Relaxed structures: MgTiO3

Films of MgTiO3 with (0001) faces were cut to different thicknesses. Each has the bulk's composition, and bare surfaces. The in-plane lattice was held at the bulk's, and all atoms relaxed.

The (0001) surface of MgTiO3 (R-3), 4.6 Å film, relaxed in PBEsol (VASP):
10
Lattice="5.0503 0 0 -2.5252 4.3737 0 0 0 17.0184" pbc="T T F"
Mg 0 2.916 6.964
O 3.44 0.14 7.416
O 0.926 1.324 7.416
O 3.209 2.909 7.416
Ti 0 0 8.435
Ti 2.525 1.458 8.583
O 1.599 0.134 9.602
O 4.135 1.318 9.602
O 1.841 2.922 9.602
Mg 0 2.916 10.054

The (0001) surface of MgTiO3 (R-3), 9.2 Å film, relaxed in PBEsol (VASP):
20
Lattice="5.0503 0 0 -2.5252 4.3737 0 0 0 21.6363" pbc="T T F"
Mg 0 2.916 7.18
O 3.419 0.195 7.392
O 0.985 1.315 7.392
O 3.171 2.864 7.392
Ti 0 0 8.213
Ti 2.525 1.458 8.718
O 1.574 0.064 9.588
O 4.208 1.331 9.588
O 1.793 2.978 9.588
Mg 0 2.916 10.576
Mg 0 0 11.06
O 0.842 1.584 12.049
O -1.574 2.852 12.049
O 0.732 4.311 12.049
Ti 2.525 1.458 12.919
Ti 0 2.916 13.423
O 1.879 0.052 14.244
O 4.066 1.601 14.244
O 1.631 2.72 14.244
Mg 0 0 14.456

The (0001) surface of MgTiO3 (R-3), 13.9 Å film, relaxed in PBEsol (VASP):
30
Lattice="5.0503 0 0 -2.5252 4.3737 0 0 0 26.2542" pbc="T T F"
Mg 0 2.916 7.159
O 3.42 0.192 7.39
O 0.982 1.316 7.39
O 3.174 2.866 7.39
Ti 0 0 8.221
Ti 2.525 1.458 8.708
O 1.57 0.072 9.588
O 4.203 1.324 9.588
O 1.802 2.978 9.588
Mg 0 2.916 10.552
Mg 0 0 11.096
O 0.846 1.624 12.019
O -1.542 2.829 12.019
O 0.696 4.294 12.019
Ti 2.525 1.458 12.804
Ti 0 2.916 13.45
O 1.829 0.08 14.235
O 4.067 1.545 14.235
O 1.679 2.75 14.235
Mg 0 0 15.159
Mg 2.525 1.458 15.702
O 0.723 1.395 16.666
O -1.678 3.05 16.666
O 0.955 4.302 16.666
Ti 0 2.916 17.546
Ti 0 0 18.033
O -0.649 1.508 18.864
O 1.544 3.058 18.864
O -0.895 4.182 18.864
Mg 2.525 1.458 19.095

The (0001) surface of MgTiO3 (R-3), 18.5 Å film, relaxed in PBEsol (VASP):
40
Lattice="5.0503 0 0 -2.5252 4.3737 0 0 0 30.8721" pbc="T T F"
Mg 0 2.916 7.157
O 3.42 0.192 7.388
O 0.982 1.316 7.388
O 3.174 2.866 7.388
Ti 0 0 8.218
Ti 2.525 1.458 8.706
O 1.57 0.072 9.586
O 4.203 1.324 9.586
O 1.802 2.978 9.586
Mg 0 2.916 10.549
Mg 0 0 11.092
O 0.846 1.623 12.018
O -1.543 2.83 12.018
O 0.697 4.295 12.018
Ti 2.525 1.458 12.81
Ti 0 2.916 13.442
O 1.837 0.08 14.236
O 4.063 1.551 14.236
O 1.676 2.743 14.236
Mg 0 0 15.136
Mg 2.525 1.458 15.736
O 0.688 1.378 16.636
O -1.676 3.089 16.636
O 0.988 4.281 16.636
Ti 0 2.916 17.43
Ti 0 0 18.062
O -0.697 1.537 18.854
O 1.543 3.002 18.854
O -0.846 4.209 18.854
Mg 2.525 1.458 19.78
Mg 0 2.916 20.323
O 3.372 0.134 21.286
O 0.955 1.386 21.286
O 3.248 2.853 21.286
Ti 0 0 22.166
Ti 2.525 1.458 22.654
O 1.543 0.142 23.484
O 4.156 1.266 23.484
O 1.876 2.966 23.484
Mg 0 2.916 23.715
